Crystal record: Ag2CoInF7 (Imma)

The starting structure is that of Ag2NiInF7 (Imma), with Ni replaced by Co.

Method
VASP relaxed the atoms and the lattice in PBE+U, with PBE PAW potentials (F, Co, Ag, In_d), a 520 eV cutoff, Gaussian smearing of 0.05 eV, U = 3.32 eV on Co d and 4×4×4 k-points along the computed cell's own vectors. r2SCAN was run once at that geometry, with no U, from the same starting spins. The spins are collinear and spin–orbit coupling is left out, so no moment has an orbital part. An atom's moment is the part within a sphere round it, so the atoms' moments needn't add up to the cell's. In a test, such moments on V to Ni lay typically 0.2 to 0.4 μB from measured ordered moments. In a test, a search of spin orders like the one below ended with antiparallel spins for three in four known antiferromagnets, and with parallel ones for seven in eight ferromagnets.

Computing times, on virtual CPUs of a shared Intel Xeon server
Method | k-points | Work | Runs | Total CPU time
PBE+U (VASP) | 4×4×4 | 1 cell of 22 atoms, relaxed | 3 | 2.6 h
r2SCAN (VASP) | 4×4×4 | 1 cell of 22 atoms, fixed geometry | 1 | 2.1 h
A total includes any relaxation, mostly from another method's geometry, and further runs for band edges, spin states, other properties or references, whose cells and meshes can differ.

The PBE+U formation energy is against the pure elements, each relaxed by the same method but with no U on Co. It includes the fitted corrections of Wang et al. (2021) that the Materials Project uses: −0.462 eV for each F and −1.638 eV for each Co. In a test on known compounds, such values lay typically 0.05 eV per atom from measured enthalpies, and over 0.18 in one case of ten. It doesn't show whether the crystal is stable against other compounds.

Structure
The crystal is orthorhombic (Imma). Its 22-atom cell in POSCAR format:
Ag2CoInF7
1.0
-3.8094 5.4228 4.0166
3.8094 -5.4228 4.0166
3.8094 5.4228 -4.0166
F Co Ag In
14 2 4 2
Direct
0.329 0.7319 0.5972
0.6347 0.7319 0.9028
0.0548 0.641 0.8258
0.3152 0.229 0.6742
0.3152 0.641 0.0862
0.0548 0.229 0.4138
0.9452 0.771 0.5862
0.6848 0.359 0.9138
0.6848 0.771 0.3258
0.9452 0.359 0.1742
0.0733 0.8233 0.25
0.671 0.2681 0.4028
0.3653 0.2681 0.0972
0.9267 0.1767 0.75
0 0 0.5
0 0.5 0
0.5 0 0.5
0 0 0
0.5 0.5 0.5
0.5 0 0
0 0.5 0.5
0.5 0.5 0

Spin moments in μB, in the same order of atoms:
PBE+U: 0.00 0.00 0.02 0.02 0.02 0.02 0.02 0.02 0.02 0.02 0.06 0.00 0.00 0.06 2.80 2.80 0.00 0.00 0.00 0.00 0.01 0.01
r2SCAN: 0.00 0.00 0.03 0.03 0.03 0.03 0.03 0.03 0.03 0.03 0.08 0.00 0.00 0.08 2.77 2.77 0.00 0.00 0.00 0.00 0.01 0.01

Results
Property | Method and value
Net spin moment of the 22-atom cell | PBE+U gives 6.00 μB, r2SCAN gives 6.00 μB
Formation energy | PBE+U gives −2.126 eV/atom
Volume | PBE+U gives 15.09 Å³ per atom

In PBE+U the state given has parallel spins, and a gap at the computed k-points. Its spins started with sizes of 4 μB on Co. The crystal was first relaxed from a start with parallel spins, and one other pattern of signs was then tried at that geometry. The first state is the one given. The other had antiparallel spins that cancel, and lay 13 meV per atom of Co above it. An order that wasn't tried may lie lower. The relaxation kept the symmetry of the atoms and their starting spins. Any distortions of under 0.02 Å were then averaged out.